Relaxed structures: BeTe

Biaxial strain was applied to BeTe in the (110) plane. Positive strain is tensile. The atoms and the rest of the lattice relaxed, so that the only stress is the imposed one.

BeTe (F-43m), +1.2% biaxial strain in the (110) plane, relaxed in PBEsol (GPAW):
{"group": "Imm2", "cell": {"a": 3.944, "b": 4.014, "c": 5.677}, "sites": [["Be", "2a", 0, 0, 0.0011], ["Te", "2b", 0, 0.5, 0.2489]]}

BeTe (F-43m), +1.2% biaxial strain in the (110) plane, relaxed in PBE+D4 (VASP):
{"group": "Imm2", "cell": {"a": 3.936, "b": 4.005, "c": 5.663}, "sites": [["Be", "2a", 0, 0, 0.0011], ["Te", "2b", 0, 0.5, 0.2489]]}

BeTe (F-43m), +1.2% biaxial strain in the (110) plane, relaxed in SCAN (VASP):
{"group": "Imm2", "cell": {"a": 3.968, "b": 4.037, "c": 5.709}, "sites": [["Be", "2a", 0, 0, 0.0009], ["Te", "2b", 0, 0.5, 0.2491]]}

BeTe (F-43m), +2.4% biaxial strain in the (110) plane, relaxed in PBEsol (GPAW):
{"group": "Imm2", "cell": {"a": 3.924, "b": 4.062, "c": 5.744}, "sites": [["Be", "2a", 0, 0, 0.9981], ["Te", "2b", 0, 0.5, 0.7519]]}

BeTe (F-43m), +2.4% biaxial strain in the (110) plane, relaxed in PBE+D4 (VASP):
{"group": "Imm2", "cell": {"a": 3.917, "b": 4.052, "c": 5.73}, "sites": [["Be", "2a", 0, 0, 0.0019], ["Te", "2b", 0, 0.5, 0.2481]]}

BeTe (F-43m), +2.4% biaxial strain in the (110) plane, relaxed in SCAN (VASP):
{"group": "Imm2", "cell": {"a": 3.95, "b": 4.084, "c": 5.776}, "sites": [["Be", "2a", 0, 0, 0.0016], ["Te", "2b", 0, 0.5, 0.2484]]}

BeTe (F-43m), +3.6% biaxial strain in the (110) plane, relaxed in PBEsol (GPAW):
{"group": "Imm2", "cell": {"a": 3.906, "b": 4.109, "c": 5.812}, "sites": [["Be", "2a", 0, 0, 0.0026], ["Te", "2b", 0, 0.5, 0.2474]]}

BeTe (F-43m), +3.6% biaxial strain in the (110) plane, relaxed in PBE+D4 (VASP):
{"group": "Imm2", "cell": {"a": 3.9, "b": 4.1, "c": 5.798}, "sites": [["Be", "2a", 0, 0, 0.0026], ["Te", "2b", 0, 0.5, 0.2474]]}

BeTe (F-43m), +3.6% biaxial strain in the (110) plane, relaxed in SCAN (VASP):
{"group": "Imm2", "cell": {"a": 3.934, "b": 4.132, "c": 5.844}, "sites": [["Be", "2a", 0, 0, 0.998], ["Te", "2b", 0, 0.5, 0.752]]}

BeTe (F-43m), +3.6% biaxial strain in the (110) plane, other dimensions held, relaxed in PBEsol (GPAW):
{"group": "Imm2", "cell": {"a": 3.967, "b": 4.109, "c": 5.812}, "sites": [["Be", "2a", 0, 0, 0.0017], ["Te", "2b", 0, 0.5, 0.2483]]}

BeTe (F-43m), +3.6% biaxial strain in the (110) plane, other dimensions held, relaxed in PBE+D4 (VASP):
{"group": "Imm2", "cell": {"a": 3.957, "b": 4.1, "c": 5.798}, "sites": [["Be", "2a", 0, 0, 0.0017], ["Te", "2b", 0, 0.5, 0.2483]]}

BeTe (F-43m), +3.6% biaxial strain in the (110) plane, other dimensions held, relaxed in SCAN (VASP):
{"group": "Imm2", "cell": {"a": 3.989, "b": 4.132, "c": 5.844}, "sites": [["Be", "2a", 0, 0, 0.9986], ["Te", "2b", 0, 0.5, 0.7514]]}
